Relaxed structures: Y2AuZn5

In Y2AuZn5, one Zn atom in 20 (6-fold site) was replaced by Al or Sn. All runs used one cell of 32 atoms, in which the atoms and the lattice relaxed.

Y2AuZn5 (P21/m), relaxed in PBEsol:
{"group": "P2_1/m", "cell": {"a": 4.161, "b": 8.86, "c": 8.223, "beta": 104.62}, "sites": [["Au", "2e", 0.448, 0.25, 0.8971], ["Y", "2a", 0, 0, 0], ["Y", "2e", 0.1954, 0.75, 0.3904], ["Zn", "2e", 0.393, 0.75, 0.7847], ["Zn", "4f", 0.1886, 0.109, 0.3776], ["Zn", "4f", 0.3478, 0.021, 0.6955]]}

Al substituting for Zn (6-fold site) in Y2AuZn5 (P21/m), 1 in 20, relaxed in PBEsol:
32
Lattice="-2.0763 7.9658 0.0332 8.3104 0.0014 -0.0003 -4.1549 -0.0377 -8.8941" pbc="T T T"
Zn -2.079 2.396 -8.711
Zn 2.08 2.4 -8.709
Zn -2.075 4.935 -7.875
Zn 2.079 4.939 -7.871
Au -2.067 0.779 -6.694
Au 2.067 0.78 -6.694
Y 0 3.08 -6.677
Y 4.158 3.068 -6.688
Zn -4.153 6.212 -6.634
Zn 0.001 6.213 -6.634
Zn -2.085 4.892 -5.36
Zn 2.089 4.886 -5.357
Zn -2.055 2.347 -4.644
Zn 2.055 2.346 -4.644
Y -2.077 7.934 -4.427
Y 2.08 7.925 -4.447
Zn 0.001 5.539 -4.23
Zn 4.157 5.57 -4.219
Zn 0.001 3.012 -3.483
Al 4.154 3.015 -3.494
Zn 2.07 1.713 -2.218
Zn 6.24 1.721 -2.217
Y -2.071 4.867 -2.17
Y 2.071 4.87 -2.172
Au 0.002 7.144 -2.193
Au 4.156 7.157 -2.183
Zn 0.001 3.007 -0.978
Zn 4.154 3.027 -0.95
Zn 0.001 5.547 -0.143
Zn 4.156 5.561 -0.143
Y 0.001 0.012 -0.011
Y 4.153 0.013 -0.016

Al substituting for Zn (6-fold site) in Y2AuZn5 (P21/m), 1 in 20, relaxed in r2SCAN:
32
Lattice="-2.0947 8.0274 0.0243 8.3819 0.0008 -0.0001 -4.1908 -0.0275 -8.9631" pbc="T T T"
Zn -2.098 2.42 -8.792
Zn 2.097 2.423 -8.79
Zn -2.093 4.992 -7.946
Zn 2.095 4.994 -7.94
Au -2.088 0.804 -6.742
Au 2.088 0.804 -6.741
Y 0 3.117 -6.733
Y 4.193 3.109 -6.744
Zn -4.188 6.282 -6.69
Zn 0.001 6.282 -6.693
Zn 2.105 4.949 -5.412
Zn -2.101 4.956 -5.417
Zn -2.074 2.387 -4.673
Zn 2.074 2.385 -4.673
Y -2.097 8.004 -4.468
Y 2.1 7.997 -4.481
Zn 0.001 5.582 -4.28
Zn 4.193 5.604 -4.267
Zn 0 3.027 -3.51
Al 4.189 3.033 -3.519
Zn 2.095 1.716 -2.243
Zn 6.285 1.723 -2.241
Y -2.089 4.9 -2.196
Y 2.088 4.903 -2.197
Au -0.001 7.191 -2.214
Au 4.193 7.203 -2.207
Zn 0 3.013 -0.99
Zn 4.19 3.036 -0.961
Zn 0 5.586 -0.14
Zn 4.192 5.599 -0.142
Y 0.002 0.009 -0.006
Y 4.189 0.008 -0.012

Al substituting for Zn (6-fold site) in Y2AuZn5 (P21/m), 1 in 20, relaxed in HSE06:
32
Lattice="-2.1062 8.1048 0.0215 8.4302 0.0015 -0.0001 -4.2151 -0.0246 -9.0841" pbc="T T T"
Zn -2.11 2.414 -8.905
Zn 2.109 2.416 -8.902
Zn -2.105 5.01 -8.067
Zn 2.108 5.012 -8.061
Au -2.099 0.806 -6.833
Au 2.1 0.806 -6.831
Y 0.001 3.118 -6.824
Y 4.218 3.11 -6.832
Zn -4.214 6.346 -6.783
Zn 0.002 6.346 -6.786
Zn -2.112 4.978 -5.484
Zn 2.117 4.973 -5.477
Zn -2.091 2.38 -4.741
Zn 2.09 2.378 -4.741
Y -2.109 8.084 -4.532
Y 2.113 8.089 -4.531
Zn 0.002 5.675 -4.33
Zn 4.217 5.692 -4.318
Zn 0.001 3.087 -3.57
Al 4.213 3.097 -3.582
Zn 2.113 1.733 -2.274
Zn 6.317 1.741 -2.272
Y -2.106 4.97 -2.232
Y 2.106 4.975 -2.23
Au -0.002 7.272 -2.245
Au 4.218 7.285 -2.24
Zn 0 3.073 -0.995
Zn 4.214 3.09 -0.973
Zn 0 5.671 -0.156
Zn 4.218 5.688 -0.154
Y 0.003 0.009 -0.005
Y 4.212 0.008 -0.011

Sn substituting for Zn (6-fold site) in Y2AuZn5 (P21/m), 1 in 20, relaxed in PBEsol:
32
Lattice="-2.0832 7.99 0.0449 8.3399 0.0019 0.0001 -4.1701 -0.0509 -8.9489" pbc="T T T"
Zn -2.105 2.367 -8.759
Zn 2.106 2.369 -8.756
Zn -2.081 4.933 -7.934
Zn 2.084 4.931 -7.944
Au -2.091 0.757 -6.742
Au 2.088 0.773 -6.734
Y -0.003 3.085 -6.731
Y 4.175 3.071 -6.724
Zn -4.165 6.213 -6.689
Zn -0.002 6.228 -6.67
Zn -2.081 4.905 -5.406
Zn 2.085 4.906 -5.419
Zn -1.974 2.296 -4.696
Zn 1.975 2.323 -4.694
Y -2.07 7.928 -4.456
Y 2.073 7.903 -4.492
Zn 0.004 5.547 -4.256
Zn 4.17 5.637 -4.273
Sn 4.175 2.963 -3.461
Zn -0.005 3.054 -3.472
Zn 1.917 1.682 -2.209
Zn 6.426 1.688 -2.203
Y -2.075 4.904 -2.164
Y 2.076 4.898 -2.168
Au 0.014 7.154 -2.211
Au 4.16 7.167 -2.205
Zn -0.001 3.066 -0.949
Zn 4.171 3.099 -0.8
Zn 0.004 5.585 -0.14
Zn 4.168 5.636 -0.127
Y 0.006 0.017 -0.002
Y 4.162 0.023 -0.028

Sn substituting for Zn (6-fold site) in Y2AuZn5 (P21/m), 1 in 20, relaxed in r2SCAN:
32
Lattice="-2.1019 8.0539 0.0373 8.4139 0.0016 0.0005 -4.2075 -0.0425 -9.0196" pbc="T T T"
Y -4.204 -0.03 -9.014
Zn -2.123 2.387 -8.841
Zn 2.122 2.392 -8.836
Zn -2.101 4.99 -8.007
Zn 2.103 4.987 -8.014
Au -2.112 0.781 -6.788
Au 2.108 0.798 -6.779
Y -0.004 3.127 -6.789
Y 4.212 3.112 -6.786
Zn -4.202 6.284 -6.748
Zn -0.002 6.3 -6.732
Zn -2.1 4.976 -5.468
Zn 2.104 4.975 -5.479
Zn -1.993 2.335 -4.728
Zn 1.992 2.365 -4.727
Y -2.088 8.003 -4.492
Y 2.09 7.973 -4.521
Zn 0.003 5.583 -4.308
Zn 4.207 5.684 -4.321
Sn 4.211 2.989 -3.492
Zn -0.006 3.061 -3.493
Zn 1.942 1.682 -2.233
Zn 6.474 1.687 -2.224
Y -2.09 4.937 -2.188
Y 2.091 4.934 -2.191
Au 0.01 7.201 -2.234
Au 4.201 7.214 -2.222
Zn -0.001 3.07 -0.958
Zn 4.207 3.104 -0.812
Zn 0.004 5.623 -0.137
Zn 4.206 5.668 -0.126
Y 4.201 0.016 -0.022

Sn substituting for Zn (6-fold site) in Y2AuZn5 (P21/m), 1 in 20, relaxed in HSE06:
32
Lattice="-2.111 8.135 0.032 8.4529 0.0023 0.0003 -4.2268 -0.0367 -9.137" pbc="T T T"
Y -4.221 -0.027 -9.13
Zn -2.132 2.385 -8.952
Zn 2.133 2.387 -8.944
Zn -2.113 5.006 -8.125
Zn 2.116 5.005 -8.136
Au -2.123 0.784 -6.879
Au 2.12 0.804 -6.864
Y -0.004 3.131 -6.883
Y 4.233 3.111 -6.877
Zn -4.221 6.352 -6.838
Zn -0.004 6.372 -6.827
Zn -2.11 5 -5.531
Zn 2.116 5.01 -5.547
Zn -2.008 2.323 -4.794
Zn 2.008 2.365 -4.792
Y -2.092 8.089 -4.556
Y 2.094 8.084 -4.556
Zn 0.005 5.679 -4.358
Zn 4.226 5.785 -4.368
Zn -0.008 3.126 -3.552
Sn 4.234 3.076 -3.568
Zn 1.976 1.706 -2.266
Zn 6.482 1.711 -2.256
Au 0.015 7.288 -2.265
Y -2.105 5.012 -2.223
Y 2.106 5.006 -2.224
Au 4.218 7.302 -2.248
Zn -0.002 3.13 -0.967
Zn 4.229 3.138 -0.842
Zn 0.004 5.714 -0.155
Zn 4.226 5.746 -0.139
Y 4.217 0.009 -0.012
